Relaxed structures: Ba2Cu2CoO2S2

In Ba2Cu2CoO2S2, a fraction x of the S atoms was replaced by Se. Every composition used one cell of 18 atoms with 4 of these sites, and the atoms and the lattice relaxed.

Ba2Cu2CoO2S2 (I4/mmm), spin-polarized, relaxed in PBEsol:
{"group": "I4/mmm", "cell": {"a": 3.851, "c": 19.8}, "sites": [["Ba", "4e", 0, 0, 0.4032], ["Co", "2a", 0, 0, 0], ["Cu", "4d", 0, 0.5, 0.25], ["O", "4c", 0, 0.5, 0], ["S", "4e", 0, 0, 0.1811]]}

Ba4Cu4Co2O4SeS3 (Amm2), spin-polarized, relaxed in r2SCAN (doubtful):
{"group": "Amm2", "cell": {"a": 5.712, "b": 5.658, "c": 19.539}, "sites": [["Ba", "2a", 0, 0, 0.4053], ["Ba", "2a", 0, 0, 0.5978], ["Ba", "2b", 0.5, 0, 0.0946], ["Ba", "2b", 0.5, 0, 0.9057], ["Co", "2a", 0, 0, 0.0008], ["Co", "2b", 0.5, 0, 0.501], ["Cu", "8f", 0.2642, 0.237, 0.2474], ["O", "8f", 0.2501, 0.2482, 0.501], ["S", "2a", 0, 0, 0.1809], ["S", "2b", 0.5, 0, 0.3215], ["S", "2b", 0.5, 0, 0.6802], ["Se", "2a", 0, 0, 0.8183]]}

Ba4Cu4Co2O4Se3S (Amm2), spin-polarized, relaxed in r2SCAN (doubtful):
{"group": "Amm2", "cell": {"a": 5.774, "b": 5.725, "c": 19.747}, "sites": [["Ba", "2a", 0, 0, 0.406], ["Ba", "2a", 0, 0, 0.591], ["Ba", "2b", 0.5, 0, 0.0937], ["Ba", "2b", 0.5, 0, 0.9055], ["Co", "2a", 0, 0, 0.9992], ["Co", "2b", 0.5, 0, 0.4988], ["Cu", "8f", 0.2339, 0.2354, 0.7526], ["O", "8f", 0.25, 0.2484, 0.999], ["S", "2a", 0, 0, 0.8237], ["Se", "2a", 0, 0, 0.1778], ["Se", "2b", 0.5, 0, 0.3195], ["Se", "2b", 0.5, 0, 0.6787]]}
